Relaxed structures: Cu2CdSiSe2Te2

In Cu2CdSiSe2Te2, a fraction x of the Si atoms was replaced by Ge. Every composition used one cell of 16 atoms with 2 of these sites, and the atoms and the lattice relaxed.

Cu2CdSiSe2Te2 (P1), relaxed in HSE06 (VASP):
16
Lattice="2.8469 -2.9813 5.7223 -3.0964 2.9814 5.7258 -5.9479 -5.9673 0.0033" pbc="T T T"
Cu -2.88 -2.982 2.866
Cu -0.219 0 2.864
Te -4.71 -4.273 4.174
Se -1.437 -1.587 4.276
Cd -3.1 -6.009 5.728
Si -6.071 -2.819 5.726
Si -0.126 -2.817 5.723
Cd -3.098 -0.044 5.728
Se -4.762 -1.591 7.174
Se 1.184 -1.588 7.171
Te -7.432 -4.272 7.277
Te -1.487 -4.27 7.274
Cu -5.978 -5.965 8.591
Cu -3.317 -2.983 8.589
Te -1.86 -1.289 9.897
Se -4.535 -4.571 10.001

Cu2CdSiSe2Te2 (P1), relaxed in PBEsol (Quantum ESPRESSO):
16
Lattice="2.8228 -2.9512 5.6464 -3.0686 2.9511 5.649 -5.8941 -5.905 0.0026" pbc="T T T"
Cu -2.833 -2.967 2.826
Cu -0.238 -0.014 2.824
Te -4.662 -4.243 4.083
Se -1.453 -1.554 4.173
Cd -3.07 -5.938 5.648
Si -0.123 -2.771 5.648
Cd -3.069 -0.034 5.648
Si -6.016 -2.773 5.651
Se -4.686 -1.554 7.125
Se 1.207 -1.552 7.122
Te -7.372 -4.243 7.218
Te -1.48 -4.242 7.215
Cu -5.903 -5.92 8.475
Cu -3.308 -2.967 8.473
Te -1.837 -1.29 9.729
Se -4.522 -4.507 9.822

Cu2CdSiSe2Te2 (P1), relaxed in r2SCAN (VASP):
16
Lattice="2.8432 -2.9765 5.6869 -3.0892 2.9768 5.6889 -5.9356 -5.9564 0.0017" pbc="T T T"
Cu -2.885 -2.977 2.846
Cu -0.208 0.004 2.844
Te -4.69 -4.273 4.135
Se -1.436 -1.579 4.215
Cd -3.089 -6.009 5.688
Si -6.058 -2.804 5.69
Si -0.124 -2.803 5.688
Cd -3.088 -0.054 5.689
Te -7.426 -4.272 7.245
Te -1.492 -4.27 7.243
Se -4.745 -1.578 7.16
Se 1.189 -1.576 7.158
Cu -5.976 -5.955 8.535
Cu -3.299 -2.974 8.533
Te -1.845 -1.295 9.822
Se -4.527 -4.557 9.903

Cu4Cd2SiGeSe4Te4 (P1), relaxed in PBEsol (Quantum ESPRESSO):
16
Lattice="2.8442 -2.9593 5.6873 -3.0717 2.9617 5.6812 -5.9179 -5.9231 -0.0087" pbc="T T T"
Cu -2.849 -2.994 2.829
Cu -0.219 -0.005 2.842
Te -4.667 -4.264 4.115
Se -1.498 -1.525 4.128
Cd -3.067 -5.946 5.698
Si -6.034 -2.786 5.679
Ge -0.107 -2.77 5.682
Cd -3.072 -0.033 5.66
Te -7.394 -4.267 7.245
Se -4.694 -1.564 7.152
Se 1.278 -1.505 7.227
Te -1.5 -4.282 7.302
Cu -5.905 -5.919 8.53
Cu -3.328 -2.985 8.52
Te -1.805 -1.33 9.739
Se -4.53 -4.515 9.899

Cu4Cd2SiGeSe4Te4 (P1), relaxed in r2SCAN (VASP):
16
Lattice="2.8605 -2.9855 5.7323 -3.0921 2.9851 5.7261 -5.9547 -5.9727 -0.0059" pbc="T T T"
Cu -2.9 -2.996 2.861
Cu -0.201 0.015 2.865
Te -4.694 -4.295 4.175
Se -1.481 -1.548 4.179
Cd -3.09 -6.028 5.74
Si -6.07 -2.818 5.728
Ge -0.114 -2.813 5.725
Cd -3.092 -0.053 5.71
Se -4.753 -1.586 7.198
Te -7.444 -4.29 7.284
Te -1.52 -4.319 7.335
Se 1.253 -1.536 7.268
Cu -5.966 -5.951 8.593
Cu -3.315 -2.989 8.588
Te -1.808 -1.331 9.838
Se -4.528 -4.567 9.992

Cu2CdGeSe2Te2 (P1), relaxed in PBEsol (Quantum ESPRESSO):
16
Lattice="2.8624 -2.9707 5.7279 -3.0745 2.9703 5.7119 -5.9412 -5.9453 -0.0156" pbc="T T T"
Cu -2.845 -2.985 2.855
Cu -0.233 -0.013 2.857
Te -4.652 -4.317 4.085
Se -1.502 -1.524 4.175
Cd -3.077 -5.974 5.712
Ge -6.046 -2.792 5.705
Ge -0.107 -2.79 5.72
Cd -3.075 -0.031 5.712
Se -4.649 -1.524 7.249
Te -7.442 -4.318 7.323
Te -1.503 -4.315 7.339
Se 1.29 -1.522 7.265
Cu -5.921 -5.958 8.567
Cu -3.31 -2.986 8.57
Te -1.788 -1.345 9.813
Se -4.579 -4.497 9.887
